Co2InCrO5 (P63/mmc)

The starting structure is that of Zn2InGaO5 (P63/mmc), with In replaced by Cr, Zn replaced by Co, and Ga replaced by In.

Method
VASP relaxed the atoms and the lattice in PBE+U, with PBE PAW potentials (O, Cr_pv, Co, In_d), a 520 eV cutoff, Gaussian smearing of 0.05 eV, U = 3.7 eV on Cr d, U = 3.32 eV on Co d and 8×8×1 k-points along the computed cell's own vectors. r2SCAN was run once at that geometry, with no U, from the same starting spins. Its potential for Cr has the 3p shell in the core. The spins are collinear and spin–orbit coupling is left out, so no moment has an orbital part. An atom's moment is the part within a sphere round it, so the atoms' moments needn't add up to the cell's. In a test, such moments on V to Ni lay typically 0.2 to 0.4 μB from measured ordered moments. In a test, a search of spin orders like the one below ended with antiparallel spins for three in four known antiferromagnets, and with parallel ones for seven in eight ferromagnets.

Computing times, on virtual CPUs of a shared Intel Xeon server
Method | k-points | Work | Runs | Total CPU time
PBE+U (VASP) | 8×8×1 | 1 cell of 18 atoms, relaxed | 6 | 60 min
r2SCAN (VASP) | 8×8×1 | 1 cell of 18 atoms, fixed geometry | 1 | 31 min
A total includes any relaxation, mostly from another method's geometry, and further runs for band edges, spin states, other properties or references, whose cells and meshes can differ.

The PBE+U formation energy is against the pure elements, each relaxed by the same method but with no U on Cr or Co. It includes the fitted corrections of Wang et al. (2021) that the Materials Project uses: −0.687 eV for each O, −1.999 eV for each Cr and −1.638 eV for each Co. In a test on known compounds, such values lay typically 0.05 eV per atom from measured enthalpies, and over 0.18 in one case of ten. It doesn't show whether the crystal is stable against other compounds.

Results
Property | Method and value
Net spin moment of the 18-atom cell | PBE+U gives 0.00 μB, r2SCAN gives 0.00 μB
Formation energy | PBE+U gives −1.626 eV/atom
Volume | PBE+U gives 12.58 Å³ per atom

In PBE+U the state given has antiparallel spins that cancel, and a gap at the computed k-points. Its spins started with sizes of 4 μB on Cr and 4 μB on Co. The crystal was first relaxed from a start with parallel spins, and two other patterns of signs were then tried at that geometry. The lower lay 8 meV per atom of Co or Cr below the first state, so it was relaxed in its turn and is the one given. The first had parallel spins, with a net moment of 18.00 μB for this cell. So small a difference leaves the true order open. The relaxation kept the symmetry of the atoms and their starting spins. Any distortions of under 0.02 Å were then averaged out.

Structure
The crystal is hexagonal (P63/mmc). Its 18-atom cell in extended XYZ format, in Å:
18
Lattice="3.4064 0 0 -1.7032 2.95 0 0 0 22.5355" pbc="T T T"
O 0 1.967 12.149
O 0 0 14.685
O 0 1.967 16.902
O 0 0 19.118
O 0 1.967 21.654
O 1.703 0.983 0.881
O 0 0 3.418
O 1.703 0.983 5.634
O 0 0 7.85
O 1.703 0.983 10.386
Cr 0 0 11.268
Cr 0 0 0
Co 0 1.967 14.118
Co 0 1.967 19.685
Co 1.703 0.983 2.851
Co 1.703 0.983 8.417
In 0 0 16.902
In 0 0 5.634

Spin moments in μB, in the same order of atoms:
PBE+U: −0.14 −0.12 0.00 0.12 0.14 0.14 0.12 0.00 −0.12 −0.14 3.07 −3.07 −2.71 2.71 2.71 −2.71 0.00 0.00
r2SCAN: −0.14 −0.16 0.00 0.16 0.14 0.14 0.16 0.00 −0.16 −0.14 3.05 −3.05 −2.65 2.65 2.65 −2.65 0.00 0.00